Relaxed structures: CsKIn2I4

One point defect at a time was put into CsKIn2I4: Cs-on-K antisite; I vacancy (next to 1 Cs, 3 In and 2 K); Cs vacancy. The perfect cell has 32 atoms. Its lattice was held, and the atoms relaxed.

CsKIn2I4 (P2/m), relaxed in HSE06:
{"group": "P2/m", "cell": {"a": 8.921, "b": 5.148, "c": 8.941, "beta": 109.42}, "sites": [["Cs", "1a", 0, 0, 0], ["I", "2m", 0.2605, 0, 0.7434], ["I", "2n", 0.2689, 0.5, 0.2667], ["In", "1e", 0.5, 0.5, 0], ["In", "1g", 0.5, 0, 0.5], ["K", "1f", 0, 0.5, 0.5]]}

CsKIn2I4 (P2/m), relaxed in PBEsol:
{"group": "P2/m", "cell": {"a": 8.699, "b": 5.004, "c": 8.711, "beta": 109.3}, "sites": [["Cs", "1a", 0, 0, 0], ["I", "2m", 0.2548, 0, 0.7355], ["I", "2n", 0.2673, 0.5, 0.2725], ["In", "1f", 0, 0.5, 0.5], ["In", "1g", 0.5, 0, 0.5], ["K", "1e", 0.5, 0.5, 0]]}

A neutral Cs-on-K antisite in CsKIn2I4 (P2/m), 32-atom cell, relaxed in HSE06:
{"group": "C2/m", "cell": {"a": 17.842, "b": 20.591, "c": 10.319, "beta": 125.2}, "sites": [["Cs", "2d", 0, 0.5, 0.5], ["Cs", "8j", 0.2471, 0.1257, 0.9964], ["I", "4i", 0.239, 0, 0.256], ["I", "4i", 0.2466, 0.5, 0.2635], ["I", "8j", 0.0063, 0.3682, 0.2421], ["I", "8j", 0.0109, 0.1233, 0.2645], ["I", "8j", 0.249, 0.2503, 0.7301], ["In", "2a", 0, 0, 0], ["In", "2b", 0, 0.5, 0], ["In", "4g", 0, 0.2482, 0], ["In", "8j", 0.2485, 0.1257, 0.5008], ["K", "2c", 0, 0, 0.5], ["K", "4h", 0, 0.2483, 0.5]]}

A neutral Cs-on-K antisite in CsKIn2I4 (P2/m), 32-atom cell, relaxed in PBEsol:
{"group": "C2/m", "cell": {"a": 17.398, "b": 20.016, "c": 10.072, "beta": 125.29}, "sites": [["Cs", "2a", 0, 0, 0], ["Cs", "8j", 0.2481, 0.3745, 0.999], ["I", "4i", 0.2385, 0.5, 0.7189], ["I", "4i", 0.2458, 0, 0.7266], ["I", "8j", 0.0083, 0.1315, 0.2749], ["I", "8j", 0.0112, 0.3769, 0.2609], ["I", "8j", 0.2489, 0.2505, 0.7283], ["In", "2c", 0, 0, 0.5], ["In", "2d", 0, 0.5, 0.5], ["In", "4h", 0, 0.2544, 0.5], ["In", "8j", 0.2497, 0.3745, 0.4979], ["K", "2b", 0, 0.5, 0], ["K", "4g", 0, 0.2514, 0]]}

A neutral Cs-on-K antisite in CsKIn2I4 (P2/m), 32-atom cell, relaxed in r2SCAN:
{"group": "C2/m", "cell": {"a": 17.715, "b": 20.437, "c": 10.266, "beta": 125.13}, "sites": [["Cs", "2d", 0, 0.5, 0.5], ["Cs", "8j", 0.247, 0.1258, 0.9965], ["I", "4i", 0.2385, 0, 0.2565], ["I", "4i", 0.247, 0.5, 0.2648], ["I", "8j", 0.0068, 0.3674, 0.2416], ["I", "8j", 0.0117, 0.123, 0.2661], ["I", "8j", 0.2488, 0.2502, 0.7286], ["In", "2a", 0, 0, 0], ["In", "2b", 0, 0.5, 0], ["In", "4g", 0, 0.2468, 0], ["In", "8j", 0.2489, 0.1256, 0.5011], ["K", "2c", 0, 0, 0.5], ["K", "4h", 0, 0.2484, 0.5]]}

A neutral I vacancy (next to 1 Cs, 3 In and 2 K) in CsKIn2I4 (P2/m), 32-atom cell, spin-polarized, relaxed in HSE06:
31
Lattice="5.9367 0 8.44 -2.9841 10.2956 8.4282 -2.9841 -10.2956 8.4282" pbc="T T T"
In 2.656 0 4.789
In 1.671 -1.865 7.952
In 1.671 1.865 7.952
Cs -2.868 -5.187 8.541
Cs -2.765 0 8.505
Cs -2.868 5.187 8.541
I 3.03 0 10.389
I -1.351 -2.58 10.819
I -1.351 2.58 10.819
I -1.627 -7.713 11.108
I -1.627 7.713 11.108
K 4.059 -2.94 12.425
K 4.059 2.94 12.425
In -0.147 -5.164 12.729
In -0.02 0 12.665
In -0.147 5.164 12.729
I -2.82 0 14.428
I -3.016 -5.136 14.505
I -3.016 5.136 14.505
I 1.459 -7.892 14.786
I 1.414 -2.535 14.796
I 1.414 2.535 14.796
I 1.459 7.892 14.786
In -1.367 -2.544 16.803
In -1.367 2.544 16.803
Cs -5.512 0 17.008
I -0.119 0 18.802
I -0.198 -4.811 18.91
I -0.198 4.811 18.91
K 1.442 -2.492 20.992
K 1.442 2.492 20.992

A neutral I vacancy (next to 1 Cs, 3 In and 2 K) in CsKIn2I4 (P2/m), 32-atom cell, spin-polarized, relaxed in PBEsol:
31
Lattice="5.8108 0 8.2271 -2.9002 10.0078 8.2011 -2.9002 -10.0078 8.2011" pbc="T T T"
In 2.288 0 4.862
In 1.494 -2.072 7.945
In 1.494 2.072 7.945
Cs -2.604 0 8.179
Cs -2.812 -5.086 8.278
Cs -2.812 5.086 8.278
I 2.927 0 10.167
I -1.198 -2.533 10.46
I -1.198 2.533 10.46
I -1.43 -7.547 10.739
I -1.43 7.547 10.739
K 4.072 -2.767 12.131
K 4.072 2.767 12.131
In 0.084 0 12.308
In -0.001 -5.055 12.39
In -0.001 5.055 12.39
I -2.694 0 14.054
I -2.819 -5.088 14.195
I -2.819 5.088 14.195
I 1.351 -7.672 14.316
I 1.351 7.672 14.316
I 1.335 -2.477 14.393
I 1.335 2.477 14.393
In -1.401 -2.437 16.382
In -1.401 2.437 16.382
Cs -5.455 0 16.475
I -0.036 0 18.255
I -0.199 -4.784 18.382
I -0.199 4.784 18.382
K 1.464 -2.459 20.415
K 1.464 2.459 20.415

A neutral I vacancy (next to 1 Cs, 3 In and 2 K) in CsKIn2I4 (P2/m), 32-atom cell, spin-polarized, relaxed in r2SCAN:
31
Lattice="5.8956 0 8.4046 -2.962 10.2187 8.3919 -2.962 -10.2187 8.3919" pbc="T T T"
In 2.603 0 4.82
In 1.697 -1.836 7.866
In 1.697 1.836 7.866
Cs -2.84 -5.168 8.529
Cs -2.604 0 8.483
Cs -2.84 5.168 8.529
I 3.109 0 10.246
I -1.283 -2.615 10.819
I -1.283 2.615 10.819
I -1.656 -7.643 11.161
I -1.656 7.643 11.161
K 3.912 -2.908 12.361
K 3.912 2.908 12.361
In 0.045 0 12.594
In -0.155 -5.149 12.742
In -0.155 5.149 12.742
I -2.739 0 14.2
I -3.04 -5.086 14.399
I -3.04 5.086 14.399
I 1.52 -7.883 14.739
I 1.52 7.883 14.739
I 1.327 -2.481 14.838
I 1.327 2.481 14.838
In -1.42 -2.494 16.735
In -1.42 2.494 16.735
Cs -5.253 0 16.94
I -0.094 0 18.683
I -0.265 -4.778 18.754
I -0.265 4.778 18.754
K 1.41 -2.484 20.843
K 1.41 2.484 20.843

A neutral Cs vacancy in CsKIn2I4 (P2/m), 32-atom cell, spin-polarized, relaxed in HSE06:
{"group": "C2/m", "cell": {"a": 17.842, "b": 20.591, "c": 10.319, "beta": 125.2}, "sites": [["Cs", "2b", 0, 0.5, 0], ["Cs", "4g", 0, 0.2334, 0], ["I", "4i", 0.2267, 0, 0.7289], ["I", "4i", 0.2394, 0.5, 0.7464], ["I", "8j", 0.0004, 0.11, 0.289], ["I", "8j", 0.0023, 0.3714, 0.7407], ["I", "8j", 0.2419, 0.2532, 0.7389], ["In", "2c", 0, 0, 0.5], ["In", "2d", 0, 0.5, 0.5], ["In", "4h", 0, 0.2439, 0.5], ["In", "8j", 0.2451, 0.378, 0.9808], ["K", "8j", 0.2489, 0.1231, 0.4993]]}

A neutral Cs vacancy in CsKIn2I4 (P2/m), 32-atom cell, spin-polarized, relaxed in PBEsol:
{"group": "C2/m", "cell": {"a": 17.398, "b": 20.016, "c": 10.072, "beta": 125.29}, "sites": [["Cs", "2b", 0, 0.5, 0], ["Cs", "4g", 0, 0.2353, 0], ["I", "4i", 0.2271, 0, 0.7228], ["I", "4i", 0.2405, 0.5, 0.7284], ["I", "8j", 0.002, 0.3715, 0.2677], ["I", "8j", 0.0028, 0.1114, 0.2876], ["I", "8j", 0.2407, 0.2497, 0.7393], ["In", "2c", 0, 0, 0.5], ["In", "2d", 0, 0.5, 0.5], ["In", "4h", 0, 0.2448, 0.5], ["In", "8j", 0.2477, 0.3764, 0.5059], ["K", "8j", 0.2484, 0.123, 0.0033]]}

A neutral Cs vacancy in CsKIn2I4 (P2/m), 32-atom cell, spin-polarized, relaxed in r2SCAN:
{"group": "C2/m", "cell": {"a": 17.715, "b": 20.437, "c": 10.266, "beta": 125.13}, "sites": [["Cs", "2b", 0, 0.5, 0], ["Cs", "4g", 0, 0.2336, 0], ["I", "4i", 0.2275, 0, 0.7294], ["I", "4i", 0.2412, 0.5, 0.7495], ["I", "8j", 0.0002, 0.1097, 0.7145], ["I", "8j", 0.0016, 0.3711, 0.7381], ["I", "8j", 0.241, 0.2518, 0.7376], ["In", "2c", 0, 0, 0.5], ["In", "2d", 0, 0.5, 0.5], ["In", "4h", 0, 0.2434, 0.5], ["In", "8j", 0.2459, 0.3775, 0.9825], ["K", "8j", 0.2489, 0.1231, 0.498]]}
